Cs2UI2Br4 (I4/mmm)

This crystal was modelled from Cs2UBr6 (I4/mmm) by replacing 33.3% of the Br by I in an ordered pattern.

How was it computed?
We optimised the atoms and lattice with plane-wave PBEsol in our DFT code, keeping the symmetry. We then ran AM05+U+SOC (VASP; U = 4 eV on U f) on the result.

Computing times, on virtual CPUs of a shared Intel Xeon server
Method | k-points | One run
PBEsol (our DFT code) | 5×5×5 | 53 s on 6 CPUs
AM05+U+SOC (VASP) | 5×5×5 | not given
rMS-RPBEl (VASP) | 5×5×5 | not given
HSE06 (our DFT code) | 5×5×5 | 13 min on 16 CPUs
One run is the wall time to compute the 9-atom cell from scratch, at fixed geometry with those k-points, plus any analysis of its bands, orbitals and charges, which differs between methods.

The formation energy's elemental references include the Br2 molecule and the I2 molecule. In compounds of U, Np and Pu the orbital moment opposes the spin and is usually the larger, so a spin moment doesn't compare with a measured moment. Spin-orbit coupling is strong in a 5f shell, and a method leaves it out unless its name or settings say otherwise. Spin-orbit coupling splits 5f bands by about 1 eV, so the gaps, masses and densities of states of a method without it are rough. PBEsol: Without a Hubbard U, the 5f levels lie too near the Fermi level, and PBEsol's volumes for magnetic 5f compounds are typically 4 to 5% below the measured ones. AM05+U+SOC: A partly filled 5f shell can settle in one of several states, which need not be the lowest, nor the same in every cell. Bulk Cs2UI2Br4 was computed with parallel spins. At its relaxed geometry under PBEsol, the lower of two antiparallel starts ends within 15 meV per magnetic atom, so the true order is left open.

Where are the atoms?
The crystal is tetragonal (I4/mmm). Its primitive cell in POSCAR format:
Cs2UI2Br4
1.0
3.974 3.974 5.62
4.0313 -4.0313 5.62
8.0052 -0.0573 0
I Br Cs U
2 4 2 1
Direct
0.7374 0.2626 0.2626
0.2626 0.7374 0.7374
0.2437 0.2437 0.7563
0.7563 0.7563 0.2437
0.2437 0.7563 0.2437
0.7563 0.2437 0.7563
0.25 0.25 0.25
0.75 0.75 0.75
0 0 0

What is known of its stability?
At 0 K, the machine-learned potential PET-OMat-S finds a vibration that is very soft or unstable.

What does the calculation predict?
Method | Band gap (eV) | Formation energy (eV/atom) | Spin moment per atom (μB) | Volume per atom (Å³)
PBEsol | n/a | −1.585 | 0.22 | 40.01
AM05+U+SOC | 1.68 | n/a | 0.16 | n/a

rMS-RPBEl typically makes a semiconductor's gap 0.8 eV too narrow. rMS-RPBEl in the program VASP disagrees on the band gap, giving 0.42 eV. The machine-learned potential PET-OMat-S disagrees on the volume per atom, giving 45.24 Å³.